Relaxed structures: Mg3Zn4S5Se2

In Mg3Zn4S5Se2, every Zn atom was replaced by Cd or Hg. Each began in the structure of Mg3Zn4S5Se2, and the atoms and the lattice relaxed within its symmetry.

Mg3Zn4S5Se2 (R3m), relaxed in PBEsol+D3 (SIESTA):
{"group": "R3m", "cell": {"a": 3.89, "c": 67.461}, "sites": [["Mg", "3a", 0, 0, 0.4761], ["Mg", "3a", 0, 0, 0.7158], ["Mg", "3a", 0, 0, 0.9957], ["S", "3a", 0, 0, 0.062], ["S", "3a", 0, 0, 0.2485], ["S", "3a", 0, 0, 0.4399], ["S", "3a", 0, 0, 0.5376], ["S", "3a", 0, 0, 0.9595], ["Se", "3a", 0, 0, 0.1583], ["Se", "3a", 0, 0, 0.6781], ["Zn", "3a", 0, 0, 0.0963], ["Zn", "3a", 0, 0, 0.1943], ["Zn", "3a", 0, 0, 0.2826], ["Zn", "3a", 0, 0, 0.5719]]}

Mg3Cd4S5Se2 (R3m), relaxed in PBEsol (our DFT code):
{"group": "R3m", "cell": {"a": 4.13, "c": 70.424}, "sites": [["Cd", "3a", 0, 0, 0.0946], ["Cd", "3a", 0, 0, 0.1911], ["Cd", "3a", 0, 0, 0.2864], ["Cd", "3a", 0, 0, 0.5721], ["Mg", "3a", 0, 0, 0.4746], ["Mg", "3a", 0, 0, 0.7153], ["Mg", "3a", 0, 0, 0.9996], ["S", "3a", 0, 0, 0.0587], ["S", "3a", 0, 0, 0.2506], ["S", "3a", 0, 0, 0.4398], ["S", "3a", 0, 0, 0.5363], ["S", "3a", 0, 0, 0.9649], ["Se", "3a", 0, 0, 0.1538], ["Se", "3a", 0, 0, 0.6789]]}

Mg3Cd4S5Se2 (R3m), relaxed in PBEsol+D3 (SIESTA):
{"group": "R3m", "cell": {"a": 4.1, "c": 69.807}, "sites": [["Cd", "3a", 0, 0, 0.4278], ["Cd", "3a", 0, 0, 0.714], ["Cd", "3a", 0, 0, 0.8085], ["Cd", "3a", 0, 0, 0.9051], ["Mg", "3a", 0, 0, 0.0008], ["Mg", "3a", 0, 0, 0.2846], ["Mg", "3a", 0, 0, 0.5252], ["S", "3a", 0, 0, 0.0357], ["S", "3a", 0, 0, 0.4636], ["S", "3a", 0, 0, 0.5601], ["S", "3a", 0, 0, 0.7498], ["S", "3a", 0, 0, 0.9411], ["Se", "3a", 0, 0, 0.3213], ["Se", "3a", 0, 0, 0.8459]]}

Mg3Hg4S5Se2 (R3m), relaxed in PBEsol (our DFT code):
{"group": "R3m", "cell": {"a": 4.157, "c": 70.545}, "sites": [["Hg", "3a", 0, 0, 0.0943], ["Hg", "3a", 0, 0, 0.1908], ["Hg", "3a", 0, 0, 0.287], ["Hg", "3a", 0, 0, 0.5723], ["Mg", "3a", 0, 0, 0.0001], ["Mg", "3a", 0, 0, 0.4745], ["Mg", "3a", 0, 0, 0.7154], ["S", "3a", 0, 0, 0.0581], ["S", "3a", 0, 0, 0.2509], ["S", "3a", 0, 0, 0.4397], ["S", "3a", 0, 0, 0.5362], ["S", "3a", 0, 0, 0.9653], ["Se", "3a", 0, 0, 0.1532], ["Se", "3a", 0, 0, 0.6789]]}

Mg3Hg4S5Se2 (R3m), relaxed in PBEsol+D3 (SIESTA):
{"group": "R3m", "cell": {"a": 4.147, "c": 68.663}, "sites": [["Hg", "3a", 0, 0, 0.0951], ["Hg", "3a", 0, 0, 0.1918], ["Hg", "3a", 0, 0, 0.2873], ["Hg", "3a", 0, 0, 0.573], ["Mg", "3a", 0, 0, 0.4748], ["Mg", "3a", 0, 0, 0.7157], ["Mg", "3a", 0, 0, 0.9995], ["S", "3a", 0, 0, 0.058], ["S", "3a", 0, 0, 0.2503], ["S", "3a", 0, 0, 0.4393], ["S", "3a", 0, 0, 0.5361], ["S", "3a", 0, 0, 0.9641], ["Se", "3a", 0, 0, 0.1534], ["Se", "3a", 0, 0, 0.6782]]}

Mg3Cd4S5Se2 (R3m), held on the lattice of Mg3Zn4S5Se2, relaxed in r2SCAN (our DFT code):
{"group": "R3m", "cell": {"a": 3.937, "c": 68.171}, "sites": [["Cd", "3a", 0, 0, 0.4281], ["Cd", "3a", 0, 0, 0.7132], ["Cd", "3a", 0, 0, 0.8097], ["Cd", "3a", 0, 0, 0.9061], ["Mg", "3a", 0, 0, 0.2848], ["Mg", "3a", 0, 0, 0.5258], ["Mg", "3a", 0, 0, 0.9998], ["S", "3a", 0, 0, 0.0339], ["S", "3a", 0, 0, 0.4637], ["S", "3a", 0, 0, 0.56], ["S", "3a", 0, 0, 0.7488], ["S", "3a", 0, 0, 0.9419], ["Se", "3a", 0, 0, 0.3207], ["Se", "3a", 0, 0, 0.8468]]}

Mg3Cd4S5Se2 (R3m), held on the lattice of Mg3Zn4S5Se2, relaxed in PBEsol (our DFT code):
{"group": "R3m", "cell": {"a": 3.913, "c": 68.032}, "sites": [["Cd", "3a", 0, 0, 0.0939], ["Cd", "3a", 0, 0, 0.1905], ["Cd", "3a", 0, 0, 0.2865], ["Cd", "3a", 0, 0, 0.5719], ["Mg", "3a", 0, 0, 0.4742], ["Mg", "3a", 0, 0, 0.7153], ["Mg", "3a", 0, 0, 0.9999], ["S", "3a", 0, 0, 0.0584], ["S", "3a", 0, 0, 0.2511], ["S", "3a", 0, 0, 0.4399], ["S", "3a", 0, 0, 0.5364], ["S", "3a", 0, 0, 0.9657], ["Se", "3a", 0, 0, 0.1537], ["Se", "3a", 0, 0, 0.6794]]}

Mg3Cd4S5Se2 (R3m), held on the lattice of Mg3Zn4S5Se2, relaxed in PBEsol+D3 (SIESTA):
{"group": "R3m", "cell": {"a": 3.89, "c": 67.458}, "sites": [["Cd", "3a", 0, 0, 0.0941], ["Cd", "3a", 0, 0, 0.1908], ["Cd", "3a", 0, 0, 0.2863], ["Cd", "3a", 0, 0, 0.572], ["Mg", "3a", 0, 0, 0.4743], ["Mg", "3a", 0, 0, 0.7153], ["Mg", "3a", 0, 0, 0.9997], ["S", "3a", 0, 0, 0.0584], ["S", "3a", 0, 0, 0.2509], ["S", "3a", 0, 0, 0.44], ["S", "3a", 0, 0, 0.5365], ["S", "3a", 0, 0, 0.9654], ["Se", "3a", 0, 0, 0.1538], ["Se", "3a", 0, 0, 0.6793]]}
